Crystal record: ZnCdAc4O8 (Cmmm)

ZnCdAc4O8 was built from MgAc2O4 (I4/mmm) by replacing Mg by Zn, then replacing 50% of the Zn by Cd in an ordered pattern.

We optimised the atoms and lattice with plane-wave HSE06 in VASP, keeping the symmetry. For comparison we relaxed it with r2SCAN (VASP), the machine-learned potential MACE-MPA-0 and PBEsol (VASP).

Computing times, on virtual CPUs of a shared AMD EPYC server
Method | k-points | One run
HSE06 (VASP) | 3×3×3 | 15 min on 16 CPUs
PBEsol (VASP) | 5×5×5 | 4.2 min on 2 CPUs
r2SCAN (VASP) | 5×5×5 | 4.4 min on 8 CPUs
MACE-MPA-0 | n/a | under 1 s on 1 CPU
One run is the wall time to compute the 14-atom cell from scratch, at fixed geometry with those k-points, plus any analysis of its bands, orbitals and charges, which differs between methods. Semilocal runs correct the energies, forces and stresses of HSE06 (VASP) for a coarse k-mesh, and a single run's time leaves them out.

A machine-learned potential finds that this structure, once disturbed, distorts and gains at least 55 meV per atom. Spin-orbit coupling is left out of the properties listed below, though the crystal holds Ac. The HSE06 k-mesh is coarse, which can put its gap about 0.05 eV off.

Property | HSE06 | r2SCAN | MACE-MPA-0 | PBEsol
Band gap (eV) | 2.17 | 1.11 | n/a | 0.62
Formation energy (eV/atom) | −2.720 | −2.918 | −2.741 | −2.691
Volume per atom (Å³) | 15.72 | 15.82 | 16.02 | 15.49
Harmonic-mean electron mass (m_e) | n/a | 0.513 | n/a | 0.512

In HSE06 the gap is direct in this ordered cell.

At 0 K, MACE-MPA-0 finds it unstable, with imaginary vibration at the zone centre (down to 154i cm⁻¹).

The crystal is orthorhombic (Cmmm). Its primitive cell in extended XYZ format, in Å:
14
Lattice="-4.0888 4.0888 0 -4.0951 -4.0951 0 2.0475 2.0475 6.5724" pbc="T T T"
O -4.095 1.956 0
O -4.089 -1.963 0
O -2.132 -0.006 0
O -6.052 0 0
O 0 0 2.406
O -4.092 -0.003 2.398
O -2.044 2.044 4.174
O -2.048 -2.048 4.167
Cd 0 0 0
Zn -4.092 -0.003 0
Ac 0 0 4.785
Ac -4.092 -0.003 4.769
Ac -2.044 2.044 1.804
Ac -2.048 -2.048 1.787

Zn has 6 O at 1.96 to 2.40 Å; Cd has 6 O at 2.13 to 2.41 Å.